Orthorhombic ScAg2Zn from first principles

The starting structure is a calculated one from the Open Quantum Materials Database.

We optimised the atoms and lattice with plane-wave r2SCAN in VASP, keeping the symmetry. For comparison we relaxed it with PBEsol (VASP) and the machine-learned potential PET-OMat-S.

Computing times, on virtual CPUs of a shared Intel Xeon server
Method | k-points | One run
r2SCAN (VASP) | 8×8×9 | not given
r2SCAN (GPAW) | 8×8×9 | 9.7 min on 8 CPUs
PBEsol (VASP) | 8×8×9 | not given
PET-OMat-S | n/a | under 1 s on 1 CPU
One run is the wall time to compute the 8-atom cell from scratch, at fixed geometry with those k-points, plus any analysis of its bands, orbitals and charges, which differs between methods.

The density of states is a broadened average over interpolated bands, and can be 20% or more from the value at the Fermi level itself.

Method | Formation energy (eV/atom) | Volume per atom (Å³) | Bulk modulus (GPa) | Density of states at E_F (states/eV per atom)
r2SCAN | −0.207 | 17.75 | n/a | 0.56
PBEsol | −0.230 | 17.20 | n/a | 0.59
PET-OMat-S | −0.223 | 18.26 | 82 | n/a

It has no band gap in r2SCAN.

At 0 K, PET-OMat-S finds no imaginary vibration in a supercell of 64 atoms.

The crystal is orthorhombic (Cmcm). Its primitive cell in POSCAR format:
ScAg2Zn
1.0
2.9436 -5.2061 0
2.9436 5.2061 0
0 0 4.6323
Sc Zn Ag
2 2 4
Direct
0.8266 0.1734 0.25
0.1734 0.8266 0.75
0.3461 0.6539 0.25
0.6539 0.3461 0.75
0.8273 0.6644 0.25
0.1727 0.3356 0.75
0.6644 0.8273 0.75
0.3356 0.1727 0.25